Crystal record: Cr3Fe3GaBi (Pm)

The starting structure is that of Mn3Sn (P6_3/mmc), with Sn replaced by equal parts of Ga and Bi and Mn replaced by equal parts of Cr and Fe in one ordered arrangement.

VASP relaxed the cell in PBEsol, with PBE PAW potentials (Cr_pv, Fe, Ga_d, Bi_d), a 500 eV cutoff, Gaussian smearing of 0.1 eV. A copy was also relaxed with the machine-learned potential PET-OMat-S.

Computing times, on virtual CPUs of a shared server
Method | k-points | One run
PBEsol (VASP) | 8×8×8 | 5.8 min on 16 CPUs
PET-OMat-S | n/a | under 1 s on 1 CPU
One run is the wall time to compute the 8-atom cell from scratch, at fixed geometry with those k-points, plus any analysis of its bands, orbitals and charges, which differs between methods.

The density of states is a broadened average over interpolated bands, and can be 20% or more from the value at the Fermi level itself. The spins were started parallel, and another order may lie lower. The k-mesh alone can make changes of about 3% in the density of states, so its trend here is hardly resolved.

The crystal is monoclinic (Pm). Its primitive cell in fractional coordinates:
a, b, c = 5.368, 4.197, 5.379 Å; α, β, γ = 90°, 120.87°, 90°
Cr 0.8382 0 0.6885
Cr 0.309 0 0.1634
Cr 0.1612 0.5 0.2918
Fe 0.8393 0 0.1585
Fe 0.1407 0.5 0.8432
Fe 0.7098 0.5 0.8537
Ga 0.6711 0.5 0.3266
Bi 0.3306 0 0.6743

Formation energy (eV/atom): PBEsol gives 0.296, PET-OMat-S gives 0.329
Spin moment per atom (μB): PBEsol gives 0.90
Volume per atom (Å³): PBEsol gives 13.00, PET-OMat-S gives 14.07
Bulk modulus (GPa): PET-OMat-S gives 83
Density of states at E_F (states/eV per atom): PBEsol gives 0.89

It has no band gap in PBEsol, and the states at the Fermi level are mainly Cr d and Fe d. LDA in the program GPAW has no result, as it didn't converge within the allowed steps.

At 0 K, PET-OMat-S finds no imaginary vibration in a supercell of 64 atoms. In PBEsol it is unstable against its elements.